Relaxed structures: CdSnPSb

In CdSnPSb, one Sn atom in 10 was replaced by Pb or Bi. All runs used one cell of 40 atoms, in which the atoms and the lattice relaxed.

CdSnPSb (P1), relaxed in LDA (CP2K):
40
Lattice="-8.5855 4.3479 6.0042 -4.2405 -8.6949 6.007 4.4495 8.6954 6.0146" pbc="T T T"
Cd -2.115 -1.277 2.999
P -1.923 -3.301 4.504
Sb -1.917 1.052 4.504
Sb 2.428 5.4 4.508
Cd -4.233 -7.419 6.003
Sn -3.937 -3.371 6.008
Sn 0.408 0.977 6.011
Cd -4.233 1.276 6.003
Sn -3.937 5.324 6.008
Cd 0.112 5.624 6.007
P -4.044 -5.393 7.507
Sb -4.039 -1.051 7.508
P -8.389 -1.045 7.504
Sb -8.384 3.296 7.505
P -4.044 3.302 7.508
Sb 0.306 3.296 7.512
Sb -4.039 7.644 7.509
P 0.301 7.65 7.511
Sn -6.058 -5.324 9.011
Cd -6.355 -1.277 9.006
Sn -1.713 -0.976 9.015
Cd -2.01 3.071 9.01
Sn -6.058 3.371 9.012
Cd -6.355 7.418 9.006
Sn -1.713 7.719 9.015
Sb -10.503 -3.295 10.508
P -6.163 -3.301 10.512
P -1.818 1.047 10.515
Sb -6.158 1.053 10.512
P -6.163 5.394 10.512
Sb -1.813 5.4 10.515
P -1.818 9.742 10.516
Sn -3.832 0.977 12.019
Cd -8.474 1.277 12.01
Cd -4.129 5.624 12.014
Sn -3.832 9.672 12.019
P -8.285 3.303 13.515
Sb -3.934 3.297 13.519
Cd -6.25 3.071 15.017
Sn -5.954 7.719 15.023

Pb substituting for Sn in CdSnPSb (P1), 1 in 10, relaxed in r2SCAN (our DFT code):
40
Lattice="-8.7499 4.4363 6.1146 -4.319 -8.8586 6.1117 4.5283 8.8632 6.1229" pbc="T T T"
Cd -2.162 -1.334 3.054
P -1.964 -3.376 4.6
Sb -1.925 1.068 4.566
Sb 2.47 5.515 4.571
Cd -4.319 -7.532 6.077
Sn -4.015 -3.433 6.115
Sn 0.411 1.019 6.141
Cd -4.304 1.309 6.067
Sn -3.988 5.424 6.096
Cd 0.112 5.741 6.113
P -4.13 -5.487 7.63
Sb -4.102 -1.063 7.624
Sb -8.598 3.36 7.583
P -4.071 3.365 7.584
Sb -4.119 7.767 7.648
P -8.541 -1.033 7.656
Sb 0.321 3.374 7.669
P 0.293 7.794 7.662
Sn -6.165 -5.426 9.166
Cd -6.455 -1.309 9.16
Sn -10.586 -0.981 9.178
Sn -1.751 -0.977 9.176
Cd -2.058 3.142 9.172
Pb -6.187 3.422 9.178
Cd -6.5 7.557 9.168
Sn -1.756 7.867 9.178
P -6.267 -3.372 10.682
Sb -10.683 -3.345 10.692
P -1.879 1.074 10.697
Sb -1.858 5.519 10.717
P -1.87 9.921 10.696
Sb -6.286 1.018 10.769
P -6.294 5.554 10.758
Sn -3.916 9.854 12.219
Sn -3.901 0.987 12.254
Cd -8.662 1.321 12.265
Cd -4.215 5.764 12.261
P -8.455 3.397 13.77
Sb -4.004 3.356 13.764
Cd -6.377 3.13 15.285

Pb substituting for Sn in CdSnPSb (P1), 1 in 10, relaxed in PBEsol (our DFT code):
40
Lattice="-8.691 4.4063 6.0641 -4.2881 -8.8051 6.0686 4.5088 8.8071 6.0851" pbc="T T T"
Cd -2.154 -1.342 3.028
Sb -1.919 1.035 4.534
Sb 2.452 5.456 4.544
P -1.934 -3.344 4.569
Cd -4.294 -7.478 6.032
Cd -4.276 1.309 6.018
Sn -3.987 -3.409 6.074
Sn 0.418 1.016 6.102
Sn -3.959 5.392 6.054
Cd 0.114 5.718 6.065
P -4.024 3.328 7.53
Sb -8.548 3.363 7.533
P -4.084 -5.468 7.577
P -8.466 -1.04 7.597
Sb -4.081 -1.035 7.571
Sb 0.317 3.377 7.616
Sb -4.098 7.743 7.59
P 0.315 7.732 7.609
Sn -6.122 -5.402 9.103
Cd -6.413 -1.317 9.088
Sn -10.513 -0.986 9.11
Sn -1.73 -0.979 9.117
Cd -2.038 3.106 9.102
Pb -6.136 3.392 9.115
Cd -6.455 7.496 9.093
Sn -1.736 7.812 9.116
Sb -10.623 -3.352 10.612
P -6.204 -3.342 10.606
P -1.841 1.079 10.624
Sb -1.847 5.459 10.641
P -1.831 9.871 10.623
Sb -6.249 0.984 10.69
P -6.227 5.528 10.674
Sn -3.878 9.799 12.138
Sn -3.865 0.983 12.172
Cd -8.602 1.324 12.166
Cd -4.18 5.739 12.168
P -8.373 3.36 13.669
Sb -3.979 3.358 13.667
Cd -6.327 3.093 15.172

Pb substituting for Sn in CdSnPSb (P1), 1 in 10, relaxed in HSE06 (our DFT code):
40
Lattice="-8.7355 4.4314 6.0889 -4.3085 -8.8512 6.0925 4.5346 8.8554 6.1154" pbc="T T T"
Cd -2.154 -1.326 3.044
P -1.964 -3.375 4.587
Sb -1.911 1.077 4.555
Sb 2.484 5.516 4.564
Cd -4.306 -7.531 6.059
Sn -4.008 -3.433 6.097
Sn 0.417 1.014 6.127
Cd -4.292 1.303 6.051
Sn -3.984 5.418 6.08
Cd 0.123 5.733 6.098
P -4.123 -5.478 7.612
Sb -4.081 -1.072 7.603
P -8.534 -1.032 7.628
Sb -8.569 3.347 7.558
P -4.068 3.366 7.57
Sb 0.339 3.362 7.648
Sb -4.097 7.754 7.624
P 0.299 7.793 7.645
Sn -6.154 -5.418 9.138
Cd -6.439 -1.304 9.129
Sn -10.573 -0.979 9.144
Cd -2.038 3.141 9.148
Pb -6.172 3.421 9.147
Cd -6.477 7.552 9.136
Sn -1.741 -0.976 9.154
Sn -1.744 7.864 9.155
P -6.258 -3.372 10.653
Sb -10.655 -3.335 10.653
Sb -6.256 1.03 10.729
P -1.867 1.068 10.673
P -6.281 5.537 10.72
Sb -1.832 5.522 10.687
P -1.859 9.909 10.673
Sn -3.884 0.985 12.221
Cd -8.635 1.315 12.22
Cd -4.193 5.751 12.222
Sn -3.901 9.841 12.188
Sb -3.976 3.344 13.727
P -8.436 3.395 13.729
Cd -6.35 3.129 15.241

Pb substituting for Sn in CdSnPSb (P1), 1 in 10, relaxed in LDA (CP2K):
40
Lattice="-8.6108 4.3605 6.0084 -4.2516 -8.7157 6.0102 4.4605 8.717 6.0185" pbc="T T T"
Cd -2.124 -1.3 3.002
P -1.928 -3.312 4.52
Sb -1.906 1.046 4.494
Sb 2.43 5.417 4.5
Cd -4.247 -7.428 5.986
Sn -3.954 -3.378 6.012
Sn 0.406 0.996 6.032
Cd -4.236 1.276 5.974
Sn -3.933 5.335 5.997
Cd 0.115 5.638 6.007
P -4.059 -5.409 7.504
P -8.403 -1.033 7.521
Sb -4.045 -1.045 7.5
Sb -8.451 3.309 7.475
P -4.012 3.3 7.468
Sb 0.31 3.32 7.533
Sb -4.058 7.651 7.515
P 0.297 7.659 7.526
Sn -6.073 -5.342 9.013
Cd -6.355 -1.282 9.005
Sn -1.723 -0.969 9.021
Cd -2.016 3.089 9.015
Pb -6.085 3.367 9.021
Cd -6.388 7.44 9.009
Sn -1.728 7.736 9.021
Sb -10.525 -3.302 10.512
P -6.167 -3.31 10.505
P -1.837 1.06 10.518
Sb -1.829 5.418 10.53
P -1.83 9.766 10.516
Sb -6.187 1.009 10.565
P -6.185 5.455 10.559
Sn -3.843 0.971 12.041
Cd -8.511 1.286 12.041
Cd -4.14 5.653 12.042
Sn -3.851 9.695 12.017
P -8.312 3.323 13.532
Sb -3.947 3.305 13.529
Cd -6.27 3.08 15.025
Sn -5.964 7.743 15.038

Bi substituting for Sn in CdSnPSb (P1), 1 in 10, relaxed in r2SCAN (our DFT code):
40
Lattice="-8.7692 4.4531 6.1532 -4.3329 -8.8656 6.1249 4.5256 8.8881 6.1497" pbc="T T T"
Cd -2.176 -1.341 3.076
P -1.98 -3.379 4.624
Sb -1.924 1.076 4.567
Sb 2.469 5.529 4.597
Cd -4.329 -7.549 6.098
Sn -4.037 -3.437 6.133
Cd -4.312 1.288 6.053
Sn -3.978 5.44 6.102
Cd 0.111 5.763 6.143
Sn 0.375 1.052 6.195
P -4.009 3.352 7.547
P -4.152 -5.493 7.647
Sb -4.114 -1.062 7.642
Sb -8.634 3.352 7.624
P -8.567 -1.021 7.706
Sb 0.298 3.408 7.721
Sb -4.14 7.776 7.678
P 0.283 7.816 7.7
Sn -6.188 -5.416 9.188
Cd -6.466 -1.299 9.174
Sn -10.615 -0.969 9.234
Sn -1.77 -0.964 9.213
Cd -2.071 3.164 9.229
Bi -6.152 3.489 9.222
Cd -6.526 7.6 9.214
Sn -1.777 7.892 9.214
P -6.27 -3.353 10.701
Sb -10.709 -3.344 10.74
P -1.903 1.089 10.743
P -1.898 9.949 10.737
Sb -6.322 1.01 10.818
Sb -1.892 5.55 10.769
P -6.345 5.652 10.873
Sn -3.929 1.003 12.303
Cd -8.694 1.351 12.325
Cd -4.237 5.801 12.34
Sn -3.934 9.874 12.277
P -8.493 3.428 13.839
Sb -4.04 3.374 13.817
Cd -6.41 3.161 15.348

Bi substituting for Sn in CdSnPSb (P1), 1 in 10, relaxed in PBEsol (our DFT code):
40
Lattice="-8.6974 4.4179 6.1105 -4.2955 -8.8033 6.0907 4.495 8.8206 6.1142" pbc="T T T"
Cd -2.161 -1.343 3.061
Sb -1.923 1.047 4.544
P -1.948 -3.348 4.597
Sb 2.444 5.462 4.575
Cd -4.281 1.288 6.027
Cd -4.294 -7.477 6.061
Sn -4.002 -3.408 6.099
Sn -3.951 5.407 6.068
Cd 0.111 5.731 6.104
Sn 0.383 1.042 6.151
P -3.974 3.321 7.515
P -4.102 -5.462 7.605
Sb -4.089 -1.037 7.601
Sb -8.577 3.353 7.574
Sb -4.109 7.747 7.623
P -8.482 -1.029 7.654
Sb 0.287 3.396 7.667
P 0.306 7.746 7.653
Sn -6.136 -5.383 9.138
Cd -6.418 -1.311 9.117
Cd -6.467 7.532 9.142
Sn -10.53 -0.974 9.174
Sn -1.746 -0.97 9.164
Cd -2.052 3.121 9.171
Bi -6.106 3.442 9.168
Sn -1.751 7.828 9.159
P -6.204 -3.322 10.646
Sb -10.636 -3.348 10.671
P -1.863 1.086 10.681
Sb -1.879 5.483 10.699
P -1.858 9.885 10.674
Sb -6.277 0.97 10.758
P -6.265 5.608 10.783
Sn -3.885 0.997 12.234
Cd -8.624 1.355 12.241
Sn -3.891 9.803 12.206
Cd -4.194 5.763 12.255
Sb -4.014 3.368 13.735
P -8.4 3.388 13.751
Cd -6.353 3.116 15.253

Bi substituting for Sn in CdSnPSb (P1), 1 in 10, relaxed in LDA (CP2K):
40
Lattice="-8.6179 4.3754 6.0594 -4.2577 -8.715 6.035 4.4516 8.7353 6.0601" pbc="T T T"
Cd -2.135 -1.308 3.037
Sb -1.897 1.053 4.504
Sb 2.423 5.425 4.531
P -1.939 -3.317 4.556
Cd -4.247 -7.425 6.007
Sn -3.97 -3.376 6.043
Cd -4.235 1.252 5.969
Sn -3.915 5.352 6.011
Sn 0.371 1.034 6.101
Cd 0.116 5.655 6.053
P -3.932 3.289 7.435
P -4.076 -5.405 7.534
Sb -4.047 -1.04 7.532
Sb -8.501 3.302 7.504
P -8.416 -1.013 7.587
Sb 0.286 3.352 7.604
Sb -4.071 7.653 7.562
P 0.29 7.674 7.586
Cd -6.351 -1.273 9.035
Sn -6.085 -5.326 9.054
Sn -10.438 -0.958 9.093
Sn -1.738 -0.954 9.079
Cd -2.029 3.117 9.097
Bi -6.053 3.417 9.083
Cd -6.405 7.479 9.068
Sn -1.743 7.755 9.077
P -6.157 -3.289 10.546
Sb -10.531 -3.297 10.578
P -1.859 1.075 10.585
Sb -1.859 5.449 10.608
P -1.856 9.786 10.578
Sb -6.215 0.974 10.664
P -6.223 5.563 10.705
Sn -3.856 0.986 12.123
Cd -8.537 1.32 12.139
Sn -3.866 9.704 12.094
Cd -4.15 5.687 12.156
Sb -3.974 3.32 13.615
P -8.336 3.36 13.631
Cd -6.291 3.112 15.122
